Relaxed structures: Zr2Ti2IrCu

In Zr2Ti2IrCu, every Zr atom was replaced by Nb or Hf. Each began in the structure of Zr2Ti2IrCu, and the atoms and the lattice relaxed within its symmetry.

Zr2Ti2IrCu (P4/mmm), relaxed in r2SCAN:
{"group": "P4/mmm", "cell": {"a": 3.112, "c": 10.7}, "sites": [["Cu", "1d", 0.5, 0.5, 0.5], ["Ir", "1a", 0, 0, 0], ["Ti", "2h", 0.5, 0.5, 0.1459], ["Zr", "2g", 0, 0, 0.3306]]}

Zr2Ti2IrCu (P4/mmm), relaxed in PBEsol:
{"group": "P4/mmm", "cell": {"a": 3.09, "c": 10.573}, "sites": [["Cu", "1d", 0.5, 0.5, 0.5], ["Ir", "1a", 0, 0, 0], ["Ti", "2h", 0.5, 0.5, 0.1464], ["Zr", "2g", 0, 0, 0.3308]]}

Zr2Ti2IrCu (P4/mmm), relaxed in r2SCAN+SOC:
{"group": "P4/mmm", "cell": {"a": 3.111, "c": 10.708}, "sites": [["Cu", "1d", 0.5, 0.5, 0.5], ["Ir", "1a", 0, 0, 0], ["Ti", "2h", 0.5, 0.5, 0.1459], ["Zr", "2g", 0, 0, 0.3305]]}

Zr2Ti2IrCu (P4/mmm), relaxed in HSE06:
{"group": "P4/mmm", "cell": {"a": 3.086, "c": 10.871}, "sites": [["Cu", "1d", 0.5, 0.5, 0.5], ["Ir", "1a", 0, 0, 0], ["Ti", "2h", 0.5, 0.5, 0.1456], ["Zr", "2g", 0, 0, 0.3265]]}

Ti2Nb2IrCu (P4/mmm), relaxed in PBEsol:
{"group": "P4/mmm", "cell": {"a": 3.091, "c": 9.707}, "sites": [["Cu", "1d", 0.5, 0.5, 0.5], ["Ir", "1a", 0, 0, 0], ["Nb", "2g", 0, 0, 0.3389], ["Ti", "2h", 0.5, 0.5, 0.1597]]}

Ti2Nb2IrCu (P4/mmm), relaxed in r2SCAN+SOC:
{"group": "P4/mmm", "cell": {"a": 3.095, "c": 9.914}, "sites": [["Cu", "1d", 0.5, 0.5, 0.5], ["Ir", "1a", 0, 0, 0], ["Nb", "2g", 0, 0, 0.3386], ["Ti", "2h", 0.5, 0.5, 0.1582]]}

Ti2Nb2IrCu (P4/mmm), relaxed in HSE06:
{"group": "P4/mmm", "cell": {"a": 3.071, "c": 10.019}, "sites": [["Cu", "1d", 0.5, 0.5, 0.5], ["Ir", "1a", 0, 0, 0], ["Nb", "2g", 0, 0, 0.3378], ["Ti", "2h", 0.5, 0.5, 0.1581]]}

Hf2Ti2IrCu (P4/mmm), relaxed in PBEsol:
{"group": "P4/mmm", "cell": {"a": 3.072, "c": 10.508}, "sites": [["Cu", "1d", 0.5, 0.5, 0.5], ["Hf", "2g", 0, 0, 0.3323], ["Ir", "1a", 0, 0, 0], ["Ti", "2h", 0.5, 0.5, 0.1491]]}

Hf2Ti2IrCu (P4/mmm), relaxed in r2SCAN+SOC:
{"group": "P4/mmm", "cell": {"a": 3.09, "c": 10.605}, "sites": [["Cu", "1d", 0.5, 0.5, 0.5], ["Hf", "2g", 0, 0, 0.3326], ["Ir", "1a", 0, 0, 0], ["Ti", "2h", 0.5, 0.5, 0.1493]]}

Hf2Ti2IrCu (P4/mmm), relaxed in HSE06:
{"group": "P4/mmm", "cell": {"a": 3.078, "c": 10.787}, "sites": [["Cu", "1d", 0.5, 0.5, 0.5], ["Hf", "2g", 0, 0, 0.3282], ["Ir", "1a", 0, 0, 0], ["Ti", "2h", 0.5, 0.5, 0.1476]]}

Ti2Nb2IrCu (P4/mmm), held on the lattice of Zr2Ti2IrCu, relaxed in r2SCAN:
{"group": "P4/mmm", "cell": {"a": 3.112, "c": 10.701}, "sites": [["Cu", "1d", 0.5, 0.5, 0.5], ["Ir", "1a", 0, 0, 0], ["Nb", "2g", 0, 0, 0.3352], ["Ti", "2h", 0.5, 0.5, 0.1524]]}

Ti2Nb2IrCu (P4/mmm), held on the lattice of Zr2Ti2IrCu, relaxed in PBEsol:
{"group": "P4/mmm", "cell": {"a": 3.09, "c": 10.573}, "sites": [["Cu", "1d", 0.5, 0.5, 0.5], ["Ir", "1a", 0, 0, 0], ["Nb", "2g", 0, 0, 0.3355], ["Ti", "2h", 0.5, 0.5, 0.1528]]}

Ti2Nb2IrCu (P4/mmm), held on the lattice of Zr2Ti2IrCu, relaxed in r2SCAN+SOC:
{"group": "P4/mmm", "cell": {"a": 3.111, "c": 10.709}, "sites": [["Cu", "1d", 0.5, 0.5, 0.5], ["Ir", "1a", 0, 0, 0], ["Nb", "2g", 0, 0, 0.335], ["Ti", "2h", 0.5, 0.5, 0.1523]]}

Ti2Nb2IrCu (P4/mmm), held on the lattice of Zr2Ti2IrCu, relaxed in HSE06:
{"group": "P4/mmm", "cell": {"a": 3.087, "c": 10.866}, "sites": [["Cu", "1d", 0.5, 0.5, 0.5], ["Ir", "1a", 0, 0, 0], ["Nb", "2g", 0, 0, 0.332], ["Ti", "2h", 0.5, 0.5, 0.1525]]}
